Relaxed structures: InAlP2

One point defect at a time was put into InAlP2: P-on-In antisite (site 1 of 3); In vacancy (site 3 of 3); F interstitial. The perfect cell has 36 atoms. Its lattice was held, and the atoms relaxed.

A neutral P-on-In antisite (site 1 of 3) in InAlP2 (Cm), 36-atom cell, relaxed in r2SCAN:
36
Lattice="1.8453 -4.018 -7.827 8.7693 6.0271 0.001 8.7693 -6.0271 0.001" pbc="T T T"
Al 10.589 -10.025 -7.818
P 11.876 -8.039 -7.413
P 11.917 -4.035 -7.434
P 11.849 0.02 -7.429
In 16.121 -1.94 -6.491
P 7.592 -4.027 -6.449
In 7.396 -0.058 -6.435
P 8.909 -5.888 -6.261
P 8.923 -2.171 -6.253
P 17.637 -3.99 -6.145
Al 12.878 -4.03 -5.229
Al 4.006 -2.022 -5.188
Al 12.766 0.026 -5.216
P 5.162 -4.015 -4.94
P 14.106 -1.981 -4.925
P 5.362 -0.03 -4.875
Al 9.71 -5.957 -3.942
Al 9.739 -2.105 -3.949
Al 9.773 2.033 -3.941
P 10.939 -0.058 -3.719
P 11.104 -4.052 -3.628
P 2.213 -1.92 -3.647
In 6.415 -4.018 -2.759
In 15.302 -2 -2.66
In 6.579 -0.012 -2.611
P 7.99 -5.977 -2.289
P 8.021 -2.074 -2.311
P 8.059 2.021 -2.289
In 11.922 -0.017 -1.358
In 12.011 -4.063 -1.196
In 3.186 -1.948 -1.241
P 13.43 -2.003 -0.963
P 13.37 2.017 -1.005
P 4.861 -0.012 -0.719
Al 8.821 -2.014 -0.049
Al 8.838 1.994 -0.031

A neutral P-on-In antisite (site 1 of 3) in InAlP2 (Cm), 36-atom cell, relaxed in PBEsol:
36
Lattice="1.8401 -4.0088 -7.806 8.7286 6.0133 -0.0028 8.7286 -6.0133 -0.0028" pbc="T T T"
Al 19.271 -3.989 -7.803
P 11.825 -8.019 -7.398
P 11.86 -4.026 -7.414
P 11.797 0.018 -7.414
In 16.056 -1.94 -6.49
P 7.501 -4.017 -6.409
In 7.369 -0.055 -6.414
P 8.852 -5.881 -6.242
P 8.867 -2.159 -6.231
P 17.555 -3.982 -6.135
Al 12.823 -4.021 -5.217
Al 4.002 -2.01 -5.182
Al 12.721 0.019 -5.214
P 5.202 -4.006 -4.975
P 14.053 -1.979 -4.923
P 5.347 -0.027 -4.855
Al 9.669 -5.948 -3.945
Al 9.698 -2.097 -3.948
Al 9.735 2.03 -3.934
P 10.901 -0.052 -3.711
P 11.055 -4.042 -3.62
P 2.216 -1.922 -3.636
In 6.399 -4.011 -2.752
In 15.23 -1.995 -2.658
In 6.547 -0.01 -2.591
P 7.956 -5.967 -2.288
P 7.984 -2.066 -2.307
P 8.019 2.018 -2.286
In 11.863 -0.02 -1.353
In 11.952 -4.053 -1.201
In 3.169 -1.941 -1.24
P 13.368 -1.999 -0.963
P 13.308 2.011 -1.023
P 4.817 -0.012 -0.716
Al 8.769 -2.008 -0.046
Al 8.785 1.989 -0.028

A neutral In vacancy (site 3 of 3) in InAlP2 (Cm), 36-atom cell, relaxed in r2SCAN:
35
Lattice="1.8453 -4.018 -7.827 8.7693 6.0271 0.001 8.7693 -6.0271 0.001" pbc="T T T"
Al 10.703 -6.018 -7.769
Al 1.935 -4.051 -7.803
P 12.073 -0.015 -7.595
P 12.027 -4.037 -7.478
P 11.933 -8.061 -7.318
In 16.292 -2.06 -6.958
In 7.451 -0.038 -6.504
In 7.342 -4.146 -6.366
P 8.907 -2.099 -6.196
P 8.959 -6.096 -6.122
P 8.979 1.976 -6.147
Al 12.926 -4.029 -5.266
Al 12.965 -0.057 -5.287
Al 4.128 -2.065 -5.097
P 14.32 -2.053 -5.141
P 5.417 -0.043 -4.907
P 5.39 -4.073 -4.66
Al 9.764 -6.011 -3.871
Al 9.738 -2.08 -3.933
Al 9.786 1.928 -3.896
P 11.081 -0.083 -3.798
P 11.102 -4.033 -3.688
P 2.295 -2.009 -3.432
In 15.375 -2.07 -2.754
In 6.475 -0.16 -2.57
P 8.027 1.885 -2.257
P 8.045 -6.05 -2.223
P 8.038 -2.136 -2.205
In 6.301 -4.126 -2.1
In 12.147 0.19 -1.404
In 11.954 -4.054 -1.267
P 3.15 -2.195 -1.305
P 13.467 -2.024 -1.05
P 4.403 -0.295 -0.946
Al 8.853 1.934 0

A neutral In vacancy (site 3 of 3) in InAlP2 (Cm), 36-atom cell, relaxed in PBEsol:
35
Lattice="1.8401 -4.0088 -7.806 8.7286 6.0133 -0.0028 8.7286 -6.0133 -0.0028" pbc="T T T"
Al 10.657 -6.001 -7.756
Al 1.931 -4.042 -7.784
Al 10.655 -2.074 -7.806
P 12.029 -0.017 -7.583
P 11.988 -4.024 -7.47
P 11.882 -8.039 -7.304
In 16.209 -2.055 -6.952
In 7.42 -0.035 -6.489
In 7.306 -4.14 -6.354
P 8.861 -2.097 -6.184
P 8.916 -6.087 -6.114
P 8.935 1.978 -6.137
Al 12.875 -4.019 -5.255
Al 12.912 -0.059 -5.282
Al 4.11 -2.062 -5.081
P 14.267 -2.049 -5.133
P 5.399 -0.043 -4.893
P 5.37 -4.065 -4.642
Al 9.722 -5.997 -3.865
Al 9.686 -2.076 -3.924
Al 9.743 1.931 -3.887
P 11.031 -0.081 -3.793
P 11.056 -4.02 -3.679
P 2.288 -2.005 -3.414
In 15.307 -2.068 -2.752
In 6.44 -0.162 -2.558
P 7.983 1.877 -2.252
P 7.999 -6.033 -2.222
P 7.988 -2.142 -2.202
In 6.259 -4.12 -2.101
In 12.097 0.209 -1.413
In 11.904 -4.042 -1.264
P 3.154 -2.218 -1.299
P 13.403 -2.003 -1.055
P 4.381 -0.3 -0.942

A neutral F interstitial in InAlP2 (Cm), 36-atom cell, relaxed in r2SCAN:
37
Lattice="1.8453 -4.018 -7.827 8.7693 6.0271 0.001 8.7693 -6.0271 0.001" pbc="T T T"
Al 10.59 -9.998 -7.757
Al 10.61 -5.967 -7.784
Al 10.615 -1.955 -7.819
P 11.866 -7.983 -7.415
P 11.886 -3.961 -7.414
P 11.866 0.055 -7.417
In 7.324 -3.985 -6.492
In 16.101 -1.955 -6.524
In 7.374 0.066 -6.488
P 8.847 -1.951 -6.253
P 8.847 -6 -6.22
P 17.615 -3.946 -6.142
Al 12.93 -3.962 -5.258
Al 4 -1.954 -5.2
Al 12.774 0.05 -5.206
P 5.3 -3.963 -4.9
P 14.139 -1.923 -4.92
P 5.372 0.024 -4.933
F 8.54 -3.964 -4.171
Al 9.561 -5.659 -3.965
Al 9.553 -2.29 -3.994
Al 9.745 2.068 -3.946
P 10.88 -0.048 -3.76
P 11.223 -3.964 -3.667
P 2.114 -1.852 -3.749
In 6.473 -3.96 -2.601
In 15.277 -1.965 -2.634
In 6.496 0.069 -2.64
P 8.033 2.061 -2.273
P 7.98 -5.988 -2.174
P 7.987 -1.924 -2.196
In 3.048 -1.939 -1.405
In 11.824 0.033 -1.418
In 11.932 -3.956 -1.261
P 13.372 -1.918 -0.986
P 4.582 0.023 -1.005
P 13.279 2.064 -1.01

A neutral F interstitial in InAlP2 (Cm), 36-atom cell, relaxed in PBEsol:
37
Lattice="1.8401 -4.0088 -7.806 8.7286 6.0133 -0.0028 8.7286 -6.0133 -0.0028" pbc="T T T"
Al 10.563 -5.953 -7.768
Al 10.569 -1.95 -7.803
Al 10.543 -9.975 -7.739
P 11.817 -7.965 -7.4
P 11.836 -3.952 -7.399
P 11.818 0.055 -7.401
In 7.286 -3.978 -6.484
In 16.026 -1.95 -6.516
In 7.345 0.064 -6.474
P 8.803 -5.986 -6.206
P 8.803 -1.952 -6.241
P 17.53 -3.935 -6.132
Al 12.887 -3.953 -5.252
Al 3.986 -1.951 -5.183
Al 12.72 0.052 -5.191
P 5.284 -3.954 -4.882
P 14.083 -1.914 -4.907
P 5.357 0.02 -4.92
F 8.506 -3.957 -4.162
Al 9.526 -5.651 -3.956
Al 9.522 -2.273 -3.987
Al 9.707 2.063 -3.939
P 10.82 -0.059 -3.758
P 11.185 -3.953 -3.659
P 2.095 -1.837 -3.742
In 6.438 -3.95 -2.586
In 15.209 -1.961 -2.63
In 6.47 0.07 -2.635
P 7.996 2.056 -2.272
P 7.94 -5.972 -2.173
P 7.948 -1.921 -2.198
In 3.028 -1.934 -1.407
In 11.764 0.03 -1.424
In 11.88 -3.946 -1.259
P 13.311 -1.91 -0.99
P 4.558 0.019 -1.01
P 13.206 2.058 -1.013
